Computed properties of SrSnRhO4 (I4mm)

This crystal was built from SrPbRhO4 (I4mm; itself made from Sr2RhO4 by substitution) by replacing Pb by Sn.

We optimised the atoms and lattice with plane-wave PBEsol in VASP, keeping the symmetry. For comparison we relaxed it with the machine-learned potential MACE-MPA-0.

Computing times, on virtual CPUs of a shared server
Method | k-points | One run
PBEsol (VASP) | 9×9×9 | 3.2 min on 1 CPU
MACE-MPA-0 | n/a | under 1 s on 1 CPU
One run is the wall time to compute the 7-atom cell from scratch, at fixed geometry with those k-points, plus any analysis of its bands, orbitals and charges, which differs between methods.

A machine-learned potential finds that this structure, once disturbed, distorts and gains at least 118 meV per atom. The density of states is a broadened average over interpolated bands, and can be 20% or more from the value at the Fermi level itself. In a related crystal, the density of states at E_F still moved on a denser k-mesh.

Tetragonal, I4mm (No. 107), with a = 3.883 Å, c = 12.168 Å
O 2a (0, 0, 0.1766), 2a (0, 0, 0.8417), 4b (0, 1/2, 0.4854)
Sr 2a (0, 0, 0.6486)
Rh 2a (0, 0, 0.0057)
Sn 2a (0, 0, 0.3566)

Method | Formation energy (eV/atom) | Volume per atom (Å³) | Density of states at E_F (states/eV per atom)
PBEsol | −1.526 | 13.11 | 0.36
MACE-MPA-0 | −1.540 | 13.96 | n/a

It has no band gap in PBEsol, and the states at the Fermi level are mainly Rh d and O p.

At 0 K, MACE-MPA-0 finds it unstable, with imaginary vibration at the zone centre (down to 130i cm⁻¹).